Relaxed structures: GeWO5

In GeWO5, every Ge atom was replaced by Si or V. Each began in the structure of GeWO5, and the atoms and the lattice relaxed within its symmetry.

VWO5 (I4mm), held on the lattice of GeWO5, relaxed in PBEsol:
{"group": "I4mm", "cell": {"a": 5.056, "c": 8.825}, "sites": [["O", "2a", 0, 0, 0.0031], ["O", "8c", 0.2475, 0.2475, 0.2485], ["V", "2a", 0, 0, 0.2038], ["W", "2a", 0, 0, 0.7989]]}
